Relaxed structures: MoRu2Ni

In MoRu2Ni, one Ni atom in 8 was replaced by Al, Zn or Pd. All runs used one cell of 32 atoms, in which the atoms and the lattice relaxed.

MoRu2Ni (P4/mmm), relaxed in HISS:
{"group": "P4/mmm", "cell": {"a": 3.787, "c": 3.583}, "sites": [["Mo", "1a", 0, 0, 0], ["Ni", "1c", 0.5, 0.5, 0], ["Ru", "2e", 0, 0.5, 0.5]]}

Al substituting for Ni in MoRu2Ni (P4/mmm), 1 in 8, relaxed in r2SCAN:
{"group": "I4/mmm", "cell": {"a": 7.68, "c": 14.486}, "sites": [["Al", "2a", 0, 0, 0], ["Mo", "8f", 0.25, 0.25, 0.25], ["Mo", "8h", 0.2432, 0.2432, 0.5], ["Ni", "2b", 0, 0, 0.5], ["Ni", "4c", 0, 0.5, 0], ["Ni", "4d", 0, 0.5, 0.25], ["Ni", "4e", 0, 0, 0.2481], ["Ru", "16n", 0, 0.2489, 0.3738], ["Ru", "16n", 0, 0.2537, 0.1255]]}

Al substituting for Ni in MoRu2Ni (P4/mmm), 1 in 8, relaxed in PBEsol:
{"group": "I4/mmm", "cell": {"a": 7.625, "c": 14.501}, "sites": [["Al", "2b", 0, 0, 0.5], ["Mo", "8f", 0.25, 0.25, 0.25], ["Mo", "8h", 0.2433, 0.2433, 0], ["Ni", "2a", 0, 0, 0], ["Ni", "4c", 0, 0.5, 0], ["Ni", "4d", 0, 0.5, 0.25], ["Ni", "4e", 0, 0, 0.2519], ["Ru", "16n", 0, 0.2489, 0.1261], ["Ru", "16n", 0, 0.2537, 0.3745]]}

Al substituting for Ni in MoRu2Ni (P4/mmm), 1 in 8, relaxed in HSE06:
{"group": "I4/mmm", "cell": {"a": 7.663, "c": 14.312}, "sites": [["Al", "2b", 0, 0, 0.5], ["Mo", "8f", 0.25, 0.25, 0.25], ["Mo", "8h", 0.2432, 0.2432, 0], ["Ni", "2a", 0, 0, 0], ["Ni", "4c", 0, 0.5, 0], ["Ni", "4d", 0, 0.5, 0.25], ["Ni", "4e", 0, 0, 0.2517], ["Ru", "16n", 0, 0.2489, 0.1262], ["Ru", "16n", 0, 0.2536, 0.3741]]}

Al substituting for Ni in MoRu2Ni (P4/mmm), 1 in 8, relaxed in HISS:
{"group": "I4/mmm", "cell": {"a": 7.645, "c": 14.217}, "sites": [["Al", "2b", 0, 0, 0.5], ["Mo", "8f", 0.25, 0.25, 0.25], ["Mo", "8h", 0.2434, 0.2434, 0], ["Ni", "2a", 0, 0, 0], ["Ni", "4c", 0, 0.5, 0], ["Ni", "4d", 0, 0.5, 0.25], ["Ni", "4e", 0, 0, 0.2516], ["Ru", "16n", 0, 0.2489, 0.1262], ["Ru", "16n", 0, 0.2536, 0.3741]]}

Zn substituting for Ni in MoRu2Ni (P4/mmm), 1 in 8, relaxed in r2SCAN:
{"group": "I4/mmm", "cell": {"a": 7.664, "c": 14.514}, "sites": [["Mo", "8f", 0.25, 0.25, 0.25], ["Mo", "8h", 0.2454, 0.2454, 0], ["Ni", "2a", 0, 0, 0], ["Ni", "4c", 0, 0.5, 0], ["Ni", "4d", 0, 0.5, 0.25], ["Ni", "4e", 0, 0, 0.2513], ["Ru", "16n", 0, 0.2491, 0.1257], ["Ru", "16n", 0, 0.2533, 0.3741], ["Zn", "2b", 0, 0, 0.5]]}

Zn substituting for Ni in MoRu2Ni (P4/mmm), 1 in 8, relaxed in PBEsol:
{"group": "I4/mmm", "cell": {"a": 7.609, "c": 14.525}, "sites": [["Mo", "8f", 0.25, 0.25, 0.25], ["Mo", "8h", 0.2456, 0.2456, 0.5], ["Ni", "2b", 0, 0, 0.5], ["Ni", "4c", 0, 0.5, 0], ["Ni", "4d", 0, 0.5, 0.25], ["Ni", "4e", 0, 0, 0.2487], ["Ru", "16n", 0, 0.2491, 0.3743], ["Ru", "16n", 0, 0.2532, 0.1259], ["Zn", "2a", 0, 0, 0]]}

Zn substituting for Ni in MoRu2Ni (P4/mmm), 1 in 8, relaxed in HSE06:
{"group": "I4/mmm", "cell": {"a": 7.647, "c": 14.346}, "sites": [["Mo", "8f", 0.25, 0.25, 0.25], ["Mo", "8h", 0.2451, 0.2451, 0], ["Ni", "2a", 0, 0, 0], ["Ni", "4c", 0, 0.5, 0], ["Ni", "4d", 0, 0.5, 0.25], ["Ni", "4e", 0, 0, 0.2511], ["Ru", "16n", 0, 0.2491, 0.1259], ["Ru", "16n", 0, 0.2535, 0.3737], ["Zn", "2b", 0, 0, 0.5]]}

Zn substituting for Ni in MoRu2Ni (P4/mmm), 1 in 8, relaxed in HISS:
{"group": "I4/mmm", "cell": {"a": 7.627, "c": 14.257}, "sites": [["Mo", "8f", 0.25, 0.25, 0.25], ["Mo", "8h", 0.2451, 0.2451, 0], ["Ni", "2a", 0, 0, 0], ["Ni", "4c", 0, 0.5, 0], ["Ni", "4d", 0, 0.5, 0.25], ["Ni", "4e", 0, 0, 0.251], ["Ru", "16n", 0, 0.2491, 0.1259], ["Ru", "16n", 0, 0.2535, 0.3738], ["Zn", "2b", 0, 0, 0.5]]}

Pd substituting for Ni in MoRu2Ni (P4/mmm), 1 in 8, relaxed in r2SCAN:
{"group": "I4/mmm", "cell": {"a": 7.642, "c": 14.634}, "sites": [["Mo", "8f", 0.25, 0.25, 0.25], ["Mo", "8h", 0.2465, 0.2465, 0], ["Ni", "2a", 0, 0, 0], ["Ni", "4c", 0, 0.5, 0], ["Ni", "4d", 0, 0.5, 0.25], ["Ni", "4e", 0, 0, 0.2498], ["Pd", "2b", 0, 0, 0.5], ["Ru", "16n", 0, 0.2498, 0.1251], ["Ru", "16n", 0, 0.2529, 0.3731]]}

Pd substituting for Ni in MoRu2Ni (P4/mmm), 1 in 8, relaxed in PBEsol:
{"group": "I4/mmm", "cell": {"a": 7.593, "c": 14.62}, "sites": [["Mo", "8f", 0.25, 0.25, 0.25], ["Mo", "8h", 0.2466, 0.2466, 0], ["Ni", "2a", 0, 0, 0], ["Ni", "4c", 0, 0.5, 0], ["Ni", "4d", 0, 0.5, 0.25], ["Ni", "4e", 0, 0, 0.2498], ["Pd", "2b", 0, 0, 0.5], ["Ru", "16n", 0, 0.2498, 0.1252], ["Ru", "16n", 0, 0.2528, 0.3733]]}

Pd substituting for Ni in MoRu2Ni (P4/mmm), 1 in 8, relaxed in HSE06:
{"group": "I4/mmm", "cell": {"a": 7.617, "c": 14.477}, "sites": [["Mo", "8f", 0.25, 0.25, 0.25], ["Mo", "8h", 0.2466, 0.2466, 0.5], ["Ni", "2b", 0, 0, 0.5], ["Ni", "4c", 0, 0.5, 0], ["Ni", "4d", 0, 0.5, 0.25], ["Ni", "4e", 0, 0, 0.2504], ["Pd", "2a", 0, 0, 0], ["Ru", "16n", 0, 0.2499, 0.375], ["Ru", "16n", 0, 0.2527, 0.127]]}

Pd substituting for Ni in MoRu2Ni (P4/mmm), 1 in 8, relaxed in HISS:
{"group": "I4/mmm", "cell": {"a": 7.595, "c": 14.397}, "sites": [["Mo", "8f", 0.25, 0.25, 0.25], ["Mo", "8h", 0.2466, 0.2466, 0.5], ["Ni", "2b", 0, 0, 0.5], ["Ni", "4c", 0, 0.5, 0], ["Ni", "4d", 0, 0.5, 0.25], ["Ni", "4e", 0, 0, 0.2504], ["Pd", "2a", 0, 0, 0], ["Ru", "16n", 0, 0.2499, 0.3749], ["Ru", "16n", 0, 0.2527, 0.127]]}
